Relaxed structures: Sc5HfCu4

In Sc5HfCu4, one Hf atom in 4 was replaced by Zr, Nb or Ta. All runs used one cell of 40 atoms, in which the atoms and the lattice relaxed.

Zr substituting for Hf in Sc5HfCu4 (P4/mmm), 1 in 4, relaxed in r2SCAN:
{"group": "I4/mmm", "cell": {"a": 6.434, "c": 35.256}, "sites": [["Cu", "4e", 0, 0, 0.1117], ["Cu", "4e", 0, 0, 0.204], ["Cu", "4e", 0, 0, 0.2957], ["Cu", "4e", 0, 0, 0.389], ["Cu", "8g", 0, 0.5, 0.1113], ["Cu", "8g", 0, 0.5, 0.204], ["Hf", "2a", 0, 0, 0], ["Hf", "4c", 0, 0.5, 0], ["Sc", "8f", 0.25, 0.25, 0.25], ["Sc", "16m", 0.2492, 0.2492, 0.0643], ["Sc", "16m", 0.2498, 0.2498, 0.3424], ["Zr", "2b", 0, 0, 0.5]]}

Zr substituting for Hf in Sc5HfCu4 (P4/mmm), 1 in 4, relaxed in PBEsol:
{"group": "I4/mmm", "cell": {"a": 6.378, "c": 34.772}, "sites": [["Cu", "4e", 0, 0, 0.1109], ["Cu", "4e", 0, 0, 0.2038], ["Cu", "4e", 0, 0, 0.2961], ["Cu", "4e", 0, 0, 0.3896], ["Cu", "8g", 0, 0.5, 0.1107], ["Cu", "8g", 0, 0.5, 0.2038], ["Hf", "2a", 0, 0, 0], ["Hf", "4c", 0, 0.5, 0], ["Sc", "8f", 0.25, 0.25, 0.25], ["Sc", "16m", 0.2493, 0.2493, 0.0633], ["Sc", "16m", 0.2499, 0.2499, 0.3428], ["Zr", "2b", 0, 0, 0.5]]}

Nb substituting for Hf in Sc5HfCu4 (P4/mmm), 1 in 4, relaxed in r2SCAN:
{"group": "I4/mmm", "cell": {"a": 6.411, "c": 35.153}, "sites": [["Cu", "4e", 0, 0, 0.1098], ["Cu", "4e", 0, 0, 0.2041], ["Cu", "4e", 0, 0, 0.2963], ["Cu", "4e", 0, 0, 0.3886], ["Cu", "8g", 0, 0.5, 0.1101], ["Cu", "8g", 0, 0.5, 0.2037], ["Hf", "2a", 0, 0, 0], ["Hf", "4c", 0, 0.5, 0], ["Nb", "2b", 0, 0, 0.5], ["Sc", "8f", 0.25, 0.25, 0.25], ["Sc", "16m", 0.2477, 0.2477, 0.437], ["Sc", "16m", 0.2494, 0.2494, 0.157]]}

Nb substituting for Hf in Sc5HfCu4 (P4/mmm), 1 in 4, relaxed in PBEsol:
{"group": "I4/mmm", "cell": {"a": 6.356, "c": 34.681}, "sites": [["Cu", "4e", 0, 0, 0.109], ["Cu", "4e", 0, 0, 0.2038], ["Cu", "4e", 0, 0, 0.2967], ["Cu", "4e", 0, 0, 0.3891], ["Cu", "8g", 0, 0.5, 0.1096], ["Cu", "8g", 0, 0.5, 0.2035], ["Hf", "2a", 0, 0, 0], ["Hf", "4c", 0, 0.5, 0], ["Nb", "2b", 0, 0, 0.5], ["Sc", "8f", 0.25, 0.25, 0.25], ["Sc", "16m", 0.2472, 0.2472, 0.4379], ["Sc", "16m", 0.2493, 0.2493, 0.1566]]}

Ta substituting for Hf in Sc5HfCu4 (P4/mmm), 1 in 4, relaxed in r2SCAN:
{"group": "I4/mmm", "cell": {"a": 6.408, "c": 35.154}, "sites": [["Cu", "4e", 0, 0, 0.1096], ["Cu", "4e", 0, 0, 0.2041], ["Cu", "4e", 0, 0, 0.2964], ["Cu", "4e", 0, 0, 0.3884], ["Cu", "8g", 0, 0.5, 0.1101], ["Cu", "8g", 0, 0.5, 0.2037], ["Hf", "2a", 0, 0, 0], ["Hf", "4c", 0, 0.5, 0], ["Sc", "8f", 0.25, 0.25, 0.25], ["Sc", "16m", 0.2468, 0.2468, 0.4372], ["Sc", "16m", 0.2493, 0.2493, 0.157], ["Ta", "2b", 0, 0, 0.5]]}

Ta substituting for Hf in Sc5HfCu4 (P4/mmm), 1 in 4, relaxed in PBEsol:
{"group": "I4/mmm", "cell": {"a": 6.354, "c": 34.693}, "sites": [["Cu", "4e", 0, 0, 0.109], ["Cu", "4e", 0, 0, 0.2039], ["Cu", "4e", 0, 0, 0.2967], ["Cu", "4e", 0, 0, 0.3888], ["Cu", "8g", 0, 0.5, 0.1096], ["Cu", "8g", 0, 0.5, 0.2035], ["Hf", "2a", 0, 0, 0], ["Hf", "4c", 0, 0.5, 0], ["Sc", "8f", 0.25, 0.25, 0.25], ["Sc", "16m", 0.2466, 0.2466, 0.438], ["Sc", "16m", 0.2492, 0.2492, 0.1566], ["Ta", "2b", 0, 0, 0.5]]}
